Relaxed structures: SnGeBi4Te8

Sheets with different numbers of (100) layers were taken from layered SnGeBi4Te8, stacked as in the bulk. Indices refer to the conventional cell of the ordered crystal (C2/m). On the hexagonal axes of the simpler crystal in which Ge and Sn aren't told apart, (100) is of the type {0001}. Each sheet stands free in vacuum, and its atoms and in-plane lattice relaxed.

A sheet of SnGeBi4Te8 (C2/m), 1 layer, relaxed in r2SCAN+rVV10:
14
Lattice="4.3589 0 0 0 7.5657 0 0 0 24.2702" pbc="T T F"
Te 0 0.025 6.606
Te 2.179 3.748 6.564
Bi 2.179 1.271 8.32
Bi 0 5.027 8.275
Te 0 2.599 10.415
Te 2.179 6.227 10.353
Sn 0 0 12.135
Ge 2.179 3.783 12.135
Te 2.179 1.339 13.917
Te 0 4.966 13.855
Bi 0 2.539 15.996
Bi 2.179 6.295 15.95
Te 2.179 3.818 17.706
Te 0 7.541 17.664

A sheet of SnGeBi4Te8 (C2/m), 2 layers, relaxed in r2SCAN+rVV10:
28
Lattice="4.3668 0 0 0 7.5791 0 0 0 38.2833" pbc="T T F"
Te 2.183 3.75 6.544
Te 0 0.022 6.586
Bi 0 5.025 8.246
Bi 2.183 1.26 8.299
Te 2.183 6.238 10.321
Te 0 2.601 10.389
Ge 2.183 3.763 12.109
Sn 0 7.562 12.092
Te 0 4.975 13.822
Te 2.183 1.339 13.874
Bi 0 2.531 15.939
Bi 2.183 6.292 15.909
Te 0 7.556 17.627
Te 2.183 3.813 17.658
Te 0 5.055 20.626
Te 2.183 1.312 20.656
Bi 2.183 6.337 22.344
Bi 0 2.576 22.374
Te 0 7.529 24.409
Te 2.183 3.893 24.462
Sn 2.183 1.307 26.192
Ge 0 5.105 26.174
Te 2.183 6.267 27.894
Te 0 2.63 27.963
Bi 0 0.029 29.984
Bi 2.183 3.843 30.037
Te 2.183 1.267 31.698
Te 0 5.118 31.74
